Relaxed structures: GeSi7

A uniaxial stress strained GeSi7 along [001]. Positive strain is tensile. The atoms and the rest of the lattice relaxed, so that the only stress is the imposed one.

GeSi7 (P-4m2), relaxed in r2SCAN+rVV10 (VASP):
{"group": "P-4m2", "cell": {"a": 3.859, "c": 10.905}, "sites": [["Ge", "1d", 0, 0, 0.5], ["Si", "1a", 0, 0, 0], ["Si", "2f", 0.5, 0.5, 0.2481], ["Si", "2g", 0, 0.5, 0.124], ["Si", "2g", 0, 0.5, 0.6285]]}

GeSi7 (P-4m2), -1.5% uniaxial strain along [001], relaxed in r2SCAN (VASP):
{"group": "P-4m2", "cell": {"a": 3.881, "c": 10.758}, "sites": [["Ge", "1d", 0, 0, 0.5], ["Si", "1a", 0, 0, 0], ["Si", "2f", 0.5, 0.5, 0.2481], ["Si", "2g", 0, 0.5, 0.124], ["Si", "2g", 0, 0.5, 0.6286]]}

GeSi7 (P-4m2), -1.5% uniaxial strain along [001], relaxed in PBEsol (Quantum ESPRESSO):
{"group": "P-4m2", "cell": {"a": 3.878, "c": 10.741}, "sites": [["Ge", "1d", 0, 0, 0.5], ["Si", "1a", 0, 0, 0], ["Si", "2f", 0.5, 0.5, 0.248], ["Si", "2g", 0, 0.5, 0.124], ["Si", "2g", 0, 0.5, 0.6287]]}

GeSi7 (P-4m2), -1.5% uniaxial strain along [001], relaxed in WC (GPAW):
{"group": "P-4m2", "cell": {"a": 3.884, "c": 10.757}, "sites": [["Ge", "1d", 0, 0, 0.5], ["Si", "1a", 0, 0, 0], ["Si", "2f", 0.5, 0.5, 0.2477], ["Si", "2g", 0, 0.5, 0.1238], ["Si", "2g", 0, 0.5, 0.6291]]}

GeSi7 (P-4m2), -1.5% uniaxial strain along [001], relaxed in r2SCAN+rVV10 (VASP):
{"group": "P-4m2", "cell": {"a": 3.874, "c": 10.742}, "sites": [["Ge", "1d", 0, 0, 0.5], ["Si", "1a", 0, 0, 0], ["Si", "2f", 0.5, 0.5, 0.2481], ["Si", "2g", 0, 0.5, 0.124], ["Si", "2g", 0, 0.5, 0.6285]]}

GeSi7 (P-4m2), -3% uniaxial strain along [001], relaxed in r2SCAN (VASP):
{"group": "P-4m2", "cell": {"a": 3.898, "c": 10.594}, "sites": [["Ge", "1d", 0, 0, 0.5], ["Si", "1a", 0, 0, 0], ["Si", "2f", 0.5, 0.5, 0.248], ["Si", "2g", 0, 0.5, 0.124], ["Si", "2g", 0, 0.5, 0.6286]]}

GeSi7 (P-4m2), -3% uniaxial strain along [001], relaxed in PBEsol (Quantum ESPRESSO):
{"group": "P-4m2", "cell": {"a": 3.896, "c": 10.577}, "sites": [["Ge", "1d", 0, 0, 0.5], ["Si", "1a", 0, 0, 0], ["Si", "2f", 0.5, 0.5, 0.2479], ["Si", "2g", 0, 0.5, 0.124], ["Si", "2g", 0, 0.5, 0.6288]]}

GeSi7 (P-4m2), -3% uniaxial strain along [001], relaxed in WC (GPAW):
{"group": "P-4m2", "cell": {"a": 3.902, "c": 10.594}, "sites": [["Ge", "1d", 0, 0, 0.5], ["Si", "1a", 0, 0, 0], ["Si", "2f", 0.5, 0.5, 0.2477], ["Si", "2g", 0, 0.5, 0.1238], ["Si", "2g", 0, 0.5, 0.6292]]}

GeSi7 (P-4m2), -3% uniaxial strain along [001], relaxed in r2SCAN+rVV10 (VASP):
{"group": "P-4m2", "cell": {"a": 3.892, "c": 10.578}, "sites": [["Ge", "1d", 0, 0, 0.5], ["Si", "1a", 0, 0, 0], ["Si", "2f", 0.5, 0.5, 0.2481], ["Si", "2g", 0, 0.5, 0.124], ["Si", "2g", 0, 0.5, 0.6286]]}

GeSi7 (P-4m2), -4.5% uniaxial strain along [001], relaxed in r2SCAN (VASP):
{"group": "P-4m2", "cell": {"a": 3.916, "c": 10.43}, "sites": [["Ge", "1d", 0, 0, 0.5], ["Si", "1a", 0, 0, 0], ["Si", "2f", 0.5, 0.5, 0.248], ["Si", "2g", 0, 0.5, 0.124], ["Si", "2g", 0, 0.5, 0.6287]]}

GeSi7 (P-4m2), -4.5% uniaxial strain along [001], relaxed in PBEsol (Quantum ESPRESSO):
{"group": "P-4m2", "cell": {"a": 3.916, "c": 10.414}, "sites": [["Ge", "1d", 0, 0, 0.5], ["Si", "1a", 0, 0, 0], ["Si", "2f", 0.5, 0.5, 0.2479], ["Si", "2g", 0, 0.5, 0.1239], ["Si", "2g", 0, 0.5, 0.6289]]}

GeSi7 (P-4m2), -4.5% uniaxial strain along [001], relaxed in WC (GPAW):
{"group": "P-4m2", "cell": {"a": 3.922, "c": 10.43}, "sites": [["Ge", "1d", 0, 0, 0.5], ["Si", "1a", 0, 0, 0], ["Si", "2f", 0.5, 0.5, 0.2476], ["Si", "2g", 0, 0.5, 0.1237], ["Si", "2g", 0, 0.5, 0.6293]]}

GeSi7 (P-4m2), -4.5% uniaxial strain along [001], relaxed in r2SCAN+rVV10 (VASP):
{"group": "P-4m2", "cell": {"a": 3.91, "c": 10.415}, "sites": [["Ge", "1d", 0, 0, 0.5], ["Si", "1a", 0, 0, 0], ["Si", "2f", 0.5, 0.5, 0.2481], ["Si", "2g", 0, 0.5, 0.1241], ["Si", "2g", 0, 0.5, 0.6287]]}

GeSi7 (P-4m2), -4.5% uniaxial strain along [001], other dimensions held, relaxed in r2SCAN (VASP):
{"group": "P-4m2", "cell": {"a": 3.866, "c": 10.43}, "sites": [["Ge", "1d", 0, 0, 0.5], ["Si", "1a", 0, 0, 0], ["Si", "2f", 0.5, 0.5, 0.248], ["Si", "2g", 0, 0.5, 0.124], ["Si", "2g", 0, 0.5, 0.6286]]}

GeSi7 (P-4m2), -4.5% uniaxial strain along [001], other dimensions held, relaxed in PBEsol (Quantum ESPRESSO):
{"group": "P-4m2", "cell": {"a": 3.861, "c": 10.414}, "sites": [["Ge", "1d", 0, 0, 0.5], ["Si", "1a", 0, 0, 0], ["Si", "2f", 0.5, 0.5, 0.2479], ["Si", "2g", 0, 0.5, 0.1239], ["Si", "2g", 0, 0.5, 0.6288]]}

GeSi7 (P-4m2), -4.5% uniaxial strain along [001], other dimensions held, relaxed in WC (GPAW):
{"group": "P-4m2", "cell": {"a": 3.867, "c": 10.43}, "sites": [["Ge", "1d", 0, 0, 0.5], ["Si", "1a", 0, 0, 0], ["Si", "2f", 0.5, 0.5, 0.2477], ["Si", "2g", 0, 0.5, 0.1238], ["Si", "2g", 0, 0.5, 0.6293]]}

GeSi7 (P-4m2), -4.5% uniaxial strain along [001], other dimensions held, relaxed in r2SCAN+rVV10 (VASP):
{"group": "P-4m2", "cell": {"a": 3.859, "c": 10.415}, "sites": [["Ge", "1d", 0, 0, 0.5], ["Si", "1a", 0, 0, 0], ["Si", "2f", 0.5, 0.5, 0.2481], ["Si", "2g", 0, 0.5, 0.1241], ["Si", "2g", 0, 0.5, 0.6286]]}
